Relaxed structures: YSc5S6

One point defect at a time was put into YSc5S6: Sc vacancy (site 1 of 3); Y-on-Sc antisite (site 2 of 3); N interstitial. The perfect cell has 36 atoms. Its lattice was held, and the atoms relaxed.

YSc5S6 (C2/m), relaxed in PBEsol:
{"group": "C2/m", "cell": {"a": 6.374, "b": 11.031, "c": 6.375, "beta": 109.47}, "sites": [["S", "4i", 0.2414, 0.5, 0.254], ["S", "8j", 0.2428, 0.3279, 0.7434], ["Sc", "2d", 0, 0.5, 0.5], ["Sc", "4g", 0, 0.3347, 0], ["Sc", "4h", 0, 0.1616, 0.5], ["Y", "2a", 0, 0, 0]]}

YSc5S6 (C2/m), relaxed in r2SCAN+rVV10:
{"group": "C2/m", "cell": {"a": 6.433, "b": 11.127, "c": 6.432, "beta": 109.45}, "sites": [["S", "4i", 0.242, 0.5, 0.2543], ["S", "8j", 0.2432, 0.3282, 0.7439], ["Sc", "2d", 0, 0.5, 0.5], ["Sc", "4g", 0, 0.3348, 0], ["Sc", "4h", 0, 0.1622, 0.5], ["Y", "2a", 0, 0, 0]]}

A neutral Sc vacancy (site 1 of 3) in YSc5S6 (C2/m), 36-atom cell, relaxed in r2SCAN:
{"group": "C2/m", "cell": {"a": 12.358, "b": 11.161, "c": 10.535, "beta": 115.22}, "sites": [["S", "4i", 0.0012, 0.5, 0.7399], ["S", "4i", 0.1657, 0, 0.0764], ["S", "4i", 0.1677, 0, 0.5895], ["S", "8j", 0.0036, 0.1701, 0.7522], ["S", "8j", 0.1659, 0.3244, 0.5827], ["S", "8j", 0.171, 0.3284, 0.0862], ["Sc", "4g", 0, 0.1676, 0], ["Sc", "4h", 0, 0.1652, 0.5], ["Sc", "4i", 0.1681, 0, 0.8332], ["Sc", "8j", 0.1625, 0.3376, 0.3325], ["Sc", "8j", 0.1633, 0.3372, 0.831], ["Y", "2b", 0, 0.5, 0], ["Y", "4i", 0.1698, 0, 0.3348]]}

A neutral Sc vacancy (site 1 of 3) in YSc5S6 (C2/m), 36-atom cell, relaxed in PBEsol:
{"group": "C2/m", "cell": {"a": 12.208, "b": 11.031, "c": 10.409, "beta": 115.25}, "sites": [["S", "4i", 0.0006, 0, 0.2375], ["S", "4i", 0.1655, 0.5, 0.5761], ["S", "4i", 0.1681, 0.5, 0.0899], ["S", "8j", 0.0039, 0.3294, 0.2523], ["S", "8j", 0.164, 0.1744, 0.0817], ["S", "8j", 0.1712, 0.1719, 0.5863], ["Sc", "4g", 0, 0.3364, 0], ["Sc", "4h", 0, 0.3329, 0.5], ["Sc", "4i", 0.1679, 0.5, 0.3332], ["Sc", "8j", 0.1636, 0.1631, 0.8328], ["Sc", "8j", 0.164, 0.1623, 0.3317], ["Y", "2c", 0, 0, 0.5], ["Y", "4i", 0.1694, 0.5, 0.8346]]}

A neutral Sc vacancy (site 1 of 3) in YSc5S6 (C2/m), 36-atom cell, relaxed in r2SCAN+rVV10:
{"group": "C2/m", "cell": {"a": 12.319, "b": 11.127, "c": 10.504, "beta": 115.22}, "sites": [["S", "4i", 0.001, 0.5, 0.7391], ["S", "4i", 0.1657, 0, 0.0763], ["S", "4i", 0.1677, 0, 0.5896], ["S", "8j", 0.0036, 0.1702, 0.7522], ["S", "8j", 0.1652, 0.3249, 0.5823], ["S", "8j", 0.171, 0.3283, 0.0862], ["Sc", "4g", 0, 0.1674, 0], ["Sc", "4h", 0, 0.1648, 0.5], ["Sc", "4i", 0.1681, 0, 0.8332], ["Sc", "8j", 0.1629, 0.3374, 0.3326], ["Sc", "8j", 0.1636, 0.3374, 0.8311], ["Y", "2b", 0, 0.5, 0], ["Y", "4i", 0.1699, 0, 0.3349]]}

A neutral Y-on-Sc antisite (site 2 of 3) in YSc5S6 (C2/m), 36-atom cell, relaxed in r2SCAN:
36
Lattice="-1.0759 -5.5803 -6.0845 -1.0759 5.5803 -6.0845 8.6037 0 -6.08" pbc="T T T"
Sc 5.377 -1.81 -15.207
Sc 2.168 -0.018 -15.19
Sc 5.377 1.816 -15.207
S 6.419 -3.662 -13.725
S 6.511 0.001 -13.714
S 6.42 3.663 -13.725
Y 1.075 -1.856 -12.167
Y 4.313 0.006 -12.16
Sc 7.523 1.843 -12.164
Sc 1.075 1.854 -12.167
S 2.216 -3.718 -10.564
S 5.409 -1.917 -10.606
S 2.124 0.049 -10.576
S 5.41 1.919 -10.606
S 2.185 3.664 -10.603
Sc 3.236 -1.814 -9.111
Sc -0.019 -0.018 -9.145
Sc 6.452 -0.004 -9.123
Sc 3.246 1.832 -9.102
S 1.102 -5.531 -7.675
S 1.01 1.862 -7.686
S 4.338 3.667 -7.659
S 4.277 -3.665 -7.632
S 1.041 -1.916 -7.648
S 4.367 0 -7.624
Sc -1.075 -1.843 -6.084
Sc 5.376 -1.843 -6.082
Y 2.151 -0.012 -6.083
Y 8.592 0.006 -6.086
Sc 5.382 1.843 -6.082
S 0.024 -3.665 -4.534
S -0.066 0 -4.542
S 6.394 0.001 -4.532
S -0.037 3.667 -4.507
Sc 1.065 -1.814 -3.055
Sc 1.055 1.832 -3.063

A neutral Y-on-Sc antisite (site 2 of 3) in YSc5S6 (C2/m), 36-atom cell, relaxed in PBEsol:
36
Lattice="-1.0612 -5.5153 -6.011 -1.0612 5.5153 -6.011 8.4997 0 -6.0089" pbc="T T T"
Sc 5.314 -1.78 -15.026
Sc 2.147 -0.026 -15.004
Sc 5.314 1.786 -15.026
S 6.342 -3.615 -13.566
S 6.343 3.617 -13.565
S 6.439 0.001 -13.548
Y 1.064 -1.837 -12.021
Y 4.263 0.006 -12.014
Sc 1.064 1.834 -12.021
Sc 7.434 1.824 -12.02
S 5.347 -1.898 -10.475
S 5.348 1.9 -10.475
S 2.162 3.618 -10.472
S 2.196 -3.675 -10.43
S 2.097 0.053 -10.45
Sc 3.196 -1.783 -9.004
Sc -0.018 -0.026 -9.039
Sc 6.376 -0.003 -9.015
Sc 3.21 1.808 -8.99
S 1.093 -5.462 -7.582
S 1.028 -1.898 -7.559
S 0.994 1.84 -7.601
S 4.289 3.621 -7.567
S 4.224 -3.619 -7.546
S 4.319 0 -7.531
Sc -1.06 -1.824 -6.013
Sc 5.312 -1.824 -6.008
Y 2.126 -0.011 -6.01
Y 8.488 0.006 -6.016
Sc 5.317 1.824 -6.01
S 0.027 -3.619 -4.475
S -0.068 0 -4.49
S 6.312 0.001 -4.482
S -0.038 3.621 -4.453
Sc 1.056 -1.783 -3.017
Sc 1.042 1.808 -3.031

A neutral Y-on-Sc antisite (site 2 of 3) in YSc5S6 (C2/m), 36-atom cell, relaxed in r2SCAN+rVV10:
36
Lattice="-1.0722 -5.5637 -6.0657 -1.0722 5.5637 -6.0657 8.5779 0 -6.0619" pbc="T T T"
Sc 5.361 -1.804 -15.161
Sc 5.361 1.81 -15.161
Sc 2.163 -0.02 -15.142
S 6.4 -3.651 -13.684
S 6.493 0.001 -13.671
S 6.401 3.652 -13.684
Y 1.072 -1.852 -12.13
Y 4.3 0.005 -12.123
Sc 1.072 1.849 -12.13
Sc 7.501 1.841 -12.128
S 5.394 -1.912 -10.573
S 5.394 1.913 -10.573
S 2.179 3.653 -10.57
S 2.21 -3.707 -10.53
S 2.117 0.05 -10.543
Sc 3.226 -1.808 -9.085
Sc -0.018 -0.02 -9.118
Sc 6.433 -0.003 -9.095
Sc 3.236 1.827 -9.074
S 1.099 -5.514 -7.651
S 1.007 1.856 -7.664
S 4.264 -3.653 -7.609
S 1.038 -1.911 -7.625
S 4.355 0 -7.6
S 4.326 3.656 -7.635
Sc -1.072 -1.84 -6.067
Sc 5.361 -1.84 -6.062
Y 2.144 -0.011 -6.064
Y 8.567 0.005 -6.068
Sc 5.366 1.841 -6.062
S 0.025 -3.653 -4.519
S -0.066 0 -4.529
S 6.374 0.001 -4.52
S -0.037 3.656 -4.493
Sc 1.052 1.827 -3.054
Sc 1.063 -1.808 -3.044

A neutral N interstitial in YSc5S6 (C2/m), 36-atom cell, relaxed in r2SCAN:
37
Lattice="-1.0759 -5.5803 -6.0845 -1.0759 5.5803 -6.0845 8.6037 0 -6.08" pbc="T T T"
Sc 5.47 -1.808 -15.239
Sc 5.419 1.775 -15.147
S 0.074 -0.057 -13.666
S 6.472 -0.01 -13.663
S 6.441 3.67 -13.686
S 6.361 -3.645 -13.647
Y -2.144 0.017 -12.151
Sc 4.182 -3.528 -12.092
Sc 1.314 -1.884 -12.072
Y 4.239 -0.112 -12.124
N 3.22 -1.908 -11.394
S 1.931 0.246 -10.571
S 5.408 1.897 -10.638
S 2.161 3.671 -10.64
S 5.715 -1.882 -10.493
Sc 3.224 -1.871 -9.382
Sc 6.505 0.07 -9.064
Sc 3.203 1.832 -9.133
Sc 3.215 5.567 -9.125
Sc -0.061 -0.012 -9.047
S 4.322 3.683 -7.932
S 4.273 -3.666 -7.657
S 1.077 -1.921 -7.734
S 4.348 -0.003 -7.653
S 1.065 1.955 -7.609
Sc 2.1 -3.66 -6.175
Sc -1.015 -1.847 -6.166
Y 2.104 -0.055 -6.158
Sc 5.379 -1.849 -6.083
Sc -1.061 1.827 -6.097
S 6.374 0.045 -4.565
S 0.078 3.654 -4.562
S 0.038 -3.657 -4.516
S -0.049 -0.005 -4.527
S 3.041 1.635 -4.396
Sc 1.073 -1.825 -3.03
Sc 0.973 1.814 -2.941

A neutral N interstitial in YSc5S6 (C2/m), 36-atom cell, relaxed in PBEsol:
37
Lattice="-1.0612 -5.5153 -6.011 -1.0612 5.5153 -6.011 8.4997 0 -6.0089" pbc="T T T"
Sc 5.403 -1.782 -15.066
Sc 5.351 1.747 -14.976
S 6.281 -3.597 -13.484
S 0.077 -0.056 -13.502
S 6.401 -0.011 -13.497
S 6.36 3.624 -13.534
Y 4.195 -0.097 -11.98
Y -2.117 0.014 -12.005
Sc 4.138 -3.507 -11.946
Sc 1.279 -1.861 -11.937
N 3.177 -1.887 -11.255
S 1.912 0.235 -10.45
S 5.345 1.881 -10.508
S 2.139 3.624 -10.505
S 5.644 -1.864 -10.376
Sc 3.194 -1.838 -9.246
Sc 6.42 0.073 -8.965
Sc 3.175 1.799 -9.022
Sc 3.181 5.507 -9.013
Sc -0.056 -0.007 -8.946
S 4.272 3.637 -7.825
S 4.222 -3.618 -7.566
S 1.067 -1.899 -7.648
S 4.303 -0.005 -7.555
S 1.051 1.935 -7.523
Sc 2.077 -3.619 -6.098
Sc -0.992 -1.829 -6.085
Y 2.083 -0.05 -6.079
Sc 5.315 -1.83 -6.006
Sc -1.047 1.81 -6.016
S 0.04 -3.614 -4.461
S -0.053 -0.006 -4.477
S 6.294 0.04 -4.511
S 0.086 3.609 -4.506
S 3.011 1.634 -4.342
Sc 1.058 -1.797 -3
Sc 0.958 1.781 -2.909

A neutral N interstitial in YSc5S6 (C2/m), 36-atom cell, relaxed in r2SCAN+rVV10:
37
Lattice="-1.0722 -5.5637 -6.0657 -1.0722 5.5637 -6.0657 8.5779 0 -6.0619" pbc="T T T"
Sc 5.456 -1.802 -15.191
Sc 5.405 1.77 -15.1
S 6.34 -3.634 -13.605
S 0.076 -0.057 -13.623
S 6.453 -0.009 -13.621
S 6.422 3.659 -13.646
Sc 4.172 -3.523 -12.057
Y 4.229 -0.108 -12.088
Y -2.137 0.017 -12.114
Sc 1.305 -1.879 -12.038
N 3.21 -1.903 -11.359
S 5.393 1.892 -10.605
S 2.155 3.66 -10.606
S 5.698 -1.877 -10.462
S 1.925 0.243 -10.54
Sc 3.215 -1.863 -9.346
Sc 3.193 1.825 -9.106
Sc 3.206 5.552 -9.096
Sc -0.061 -0.012 -9.019
Sc 6.485 0.068 -9.035
S 4.308 3.672 -7.907
S 1.076 -1.916 -7.713
S 4.26 -3.654 -7.635
S 4.336 -0.002 -7.629
S 1.062 1.95 -7.586
Sc 2.095 -3.648 -6.156
Sc -1.012 -1.842 -6.151
Sc 5.364 -1.845 -6.066
Y 2.098 -0.054 -6.139
Sc -1.059 1.822 -6.08
S 6.354 0.045 -4.551
S 0.039 -3.645 -4.502
S -0.05 -0.005 -4.513
S 0.081 3.642 -4.55
S 3.032 1.633 -4.382
Sc 1.07 -1.819 -3.02
Sc 0.969 1.809 -2.931
